Crystal record: NiGe2SeTe2 (I4/mmm)

This crystal was built from SnGe2SeTe2 (I4/mmm; itself made from GeTe by substitution) by replacing Sn by Ni.

How was it computed?
The geometry is from r2SCAN (our DFT code, 500 eV cutoff) under symmetry constraints. Values from PBEsol (our DFT code) and the machine-learned potential PET-OMat-S follow a separate relaxation.

Computing times, on virtual CPUs of a shared AMD EPYC server
Method | k-points | One run
r2SCAN (our DFT code) | 9×9×9 | 67 s on 1 CPU
r2SCAN (VASP) | 9×9×9 | not given
PBEsol (our DFT code) | 9×9×9 | 35 s on 1 CPU
r2SCAN+rVV10 (our DFT code) | 9×9×9 | 40 s on 1 CPU
HSE06 (our DFT code) | 5×5×5 | 58 s on 2 CPUs
PET-OMat-S | n/a | under 1 s on 1 CPU
PBEsol+DMFT (w2dynamics) | 8×8×8 | not given
One run is the wall time to compute the 6-atom cell from scratch, at fixed geometry with those k-points, plus any analysis of its bands, orbitals and charges, which differs between methods. DMFT's k-points and times are for primitive cells, which can have fewer atoms, and one run covers its bands and all the iterations of its loop.

A machine-learned potential finds that this structure, once disturbed, distorts and gains at least 96 meV per atom. The properties listed below are for a state without spin. A further run found that under PBEsol a magnetic state lies lower, so the missing moment comes from the set-up and isn't that functional's prediction. Bulk NiGe2SeTe2 was computed without spin, since parallel spins gain little or nothing in it. At its relaxed geometry under PBEsol, an antiparallel start keeps its moments and ends about 20 meV per magnetic atom lower, so the moment, gap and stability given are not the ground state's. The density of states is a broadened average over interpolated bands, and can be 20% or more from the value at the Fermi level itself.

What does the calculation predict?
Formation energy (eV/atom): r2SCAN gives 0.077, PBEsol gives 0.014, PET-OMat-S gives 0.041
Volume per atom (Å³): r2SCAN gives 22.49, PBEsol gives 21.65, PET-OMat-S gives 23.18
Bulk modulus (GPa): PBEsol gives 66, PET-OMat-S gives 46
Density of states at E_F (states/eV per atom): r2SCAN gives 0.53, PBEsol gives 0.52
Shear modulus (GPa): PBEsol gives 38, PET-OMat-S gives 29
Debye temperature from elasticity (K): PBEsol gives 280, PET-OMat-S gives 246
Highest phonon at Γ (cm⁻¹): PBEsol gives 238, PET-OMat-S gives 199

It has no band gap in r2SCAN. Dynamical mean-field theory (PBEsol+DMFT in w2dynamics; U = 8.5 eV and J = 0.93 eV on Ni d; a static U of 3 eV on Se p and 2 eV on Te p) describes the paramagnet at 600 K. Such results depend on U and J, and some true Mott insulators stay metals. The paramagnet is a metal whose quasiparticles are damped, so its mass enhancement is rough. It has a mass enhancement of 3.3 and unscreened d moments of up to 0.8 μB.

What is known of its stability?
At 0 K, PBEsol finds it unstable, with imaginary vibration at the zone centre (down to 93i cm⁻¹). In r2SCAN it is unstable against its elements, as long as it has no moment.

Where are the atoms?
The crystal is tetragonal (I4/mmm). Its primitive cell in extended XYZ format, in Å:
6
Lattice="0 -4.0509 0 -4.0509 0 0 2.0254 -2.0254 -8.223" pbc="T T T"
Ge 0 -4.051 -5.568
Ge -2.025 -2.025 -2.655
Se -2.025 -2.025 0
Ni 0 0 0
Te 0 -4.051 -2.536
Te -2.025 -2.025 -5.687